Relaxed structures: MgSnAs2

Films of MgSnAs2 with (110) faces were cut to different thicknesses. Each has the bulk's composition, and bare surfaces. The in-plane lattice was held at the bulk's, and all atoms relaxed.

The (110) surface of MgSnAs2 (I-42d), 4.3 Å film, relaxed in PBE (VASP):
8
Lattice="7.445 0 0 -2.3622 7.0603 0 0 0 15.1889" pbc="T T F"
As 1.126 4.52 6.082
As 5.997 1.061 6.463
Sn 1.466 6.785 7.176
Mg -0.874 3.52 7.446
Mg 2.848 3.52 7.742
Sn -2.257 6.785 8.013
As 2.274 1.061 8.726
As 4.849 4.52 9.107

The (110) surface of MgSnAs2 (I-42d), 6.5 Å film, relaxed in PBE (VASP):
12
Lattice="7.445 0 0 -2.3622 7.0603 0 0 0 17.3638" pbc="T T F"
As 1.339 4.404 6.192
As 6.23 0.818 6.346
Mg -1.003 3.431 6.917
Sn 1.503 6.831 6.888
As 2.364 1.086 8.618
Sn 7.314 0.094 8.682
Mg 2.191 3.783 8.682
As 4.803 4.473 8.746
Mg 1.511 6.923 10.447
Sn -0.918 3.468 10.475
As 6.284 0.893 11.018
As 1.332 4.393 11.172

The (110) surface of MgSnAs2 (I-42d), 8.7 Å film, relaxed in PBE (VASP):
16
Lattice="7.445 0 0 -2.3622 7.0603 0 0 0 19.5387" pbc="T T F"
As 1.372 4.437 6.144
As 6.221 0.817 6.35
Mg -0.897 3.412 6.971
Sn 1.537 6.805 7.027
Mg 2.377 3.7 8.499
Sn 7.335 0.058 8.63
As 2.379 1.028 8.745
As 4.911 4.455 8.707
As 6.092 0.924 10.832
As 1.198 4.558 10.794
Sn 6.154 3.588 10.909
Mg 3.558 0.17 11.04
Sn 2.718 3.275 12.512
Mg -2.078 6.942 12.567
As 5.04 4.347 13.189
As 2.554 0.907 13.395
